Relaxed structures: Mg6LaSc

In Mg6LaSc, one Sc atom in 4 was replaced by Zr, Nb or W. All runs used one cell of 32 atoms, in which the atoms and the lattice relaxed.

Zr substituting for Sc in Mg6LaSc (P4/mmm), 1 in 4, relaxed in r2SCAN:
{"group": "I4/mmm", "cell": {"a": 10.318, "c": 14.664}, "sites": [["La", "8f", 0.25, 0.25, 0.25], ["Mg", "4d", 0, 0.5, 0.25], ["Mg", "4e", 0, 0, 0.2507], ["Mg", "8h", 0.2492, 0.2492, 0.5], ["Mg", "16n", 0, 0.2493, 0.3851], ["Mg", "16n", 0, 0.2505, 0.1155], ["Sc", "2a", 0, 0, 0], ["Sc", "4c", 0, 0.5, 0], ["Zr", "2b", 0, 0, 0.5]]}

Zr substituting for Sc in Mg6LaSc (P4/mmm), 1 in 4, relaxed in PBEsol:
{"group": "I4/mmm", "cell": {"a": 10.245, "c": 14.519}, "sites": [["La", "8f", 0.25, 0.25, 0.25], ["Mg", "4d", 0, 0.5, 0.25], ["Mg", "4e", 0, 0, 0.251], ["Mg", "8h", 0.249, 0.249, 0.5], ["Mg", "16n", 0, 0.2493, 0.3845], ["Mg", "16n", 0, 0.2505, 0.1161], ["Sc", "2a", 0, 0, 0], ["Sc", "4c", 0, 0.5, 0], ["Zr", "2b", 0, 0, 0.5]]}

Nb substituting for Sc in Mg6LaSc (P4/mmm), 1 in 4, relaxed in r2SCAN:
{"group": "I4/mmm", "cell": {"a": 10.293, "c": 14.604}, "sites": [["La", "8f", 0.25, 0.25, 0.25], ["Mg", "4d", 0, 0.5, 0.25], ["Mg", "4e", 0, 0, 0.2499], ["Mg", "8h", 0.2493, 0.2493, 0], ["Mg", "16n", 0, 0.243, 0.3886], ["Mg", "16n", 0, 0.2507, 0.1158], ["Nb", "2b", 0, 0, 0.5], ["Sc", "2a", 0, 0, 0], ["Sc", "4c", 0, 0.5, 0]]}

Nb substituting for Sc in Mg6LaSc (P4/mmm), 1 in 4, relaxed in PBEsol:
{"group": "I4/mmm", "cell": {"a": 10.219, "c": 14.462}, "sites": [["La", "8f", 0.25, 0.25, 0.25], ["Mg", "4d", 0, 0.5, 0.25], ["Mg", "4e", 0, 0, 0.2501], ["Mg", "8h", 0.2496, 0.2496, 0], ["Mg", "16n", 0, 0.2432, 0.3877], ["Mg", "16n", 0, 0.2508, 0.1164], ["Nb", "2b", 0, 0, 0.5], ["Sc", "2a", 0, 0, 0], ["Sc", "4c", 0, 0.5, 0]]}

W substituting for Sc in Mg6LaSc (P4/mmm), 1 in 4, relaxed in r2SCAN:
{"group": "I4/mmm", "cell": {"a": 10.264, "c": 14.625}, "sites": [["La", "8f", 0.25, 0.25, 0.25], ["Mg", "4d", 0, 0.5, 0.25], ["Mg", "4e", 0, 0, 0.249], ["Mg", "8h", 0.2477, 0.2477, 0], ["Mg", "16n", 0, 0.2361, 0.3918], ["Mg", "16n", 0, 0.2504, 0.1161], ["Sc", "2a", 0, 0, 0], ["Sc", "4c", 0, 0.5, 0], ["W", "2b", 0, 0, 0.5]]}

W substituting for Sc in Mg6LaSc (P4/mmm), 1 in 4, relaxed in PBEsol:
{"group": "I4/mmm", "cell": {"a": 10.192, "c": 14.48}, "sites": [["La", "8f", 0.25, 0.25, 0.25], ["Mg", "4d", 0, 0.5, 0.25], ["Mg", "4e", 0, 0, 0.2491], ["Mg", "8h", 0.2481, 0.2481, 0], ["Mg", "16n", 0, 0.2367, 0.3906], ["Mg", "16n", 0, 0.2506, 0.1166], ["Sc", "2a", 0, 0, 0], ["Sc", "4c", 0, 0.5, 0], ["W", "2b", 0, 0, 0.5]]}
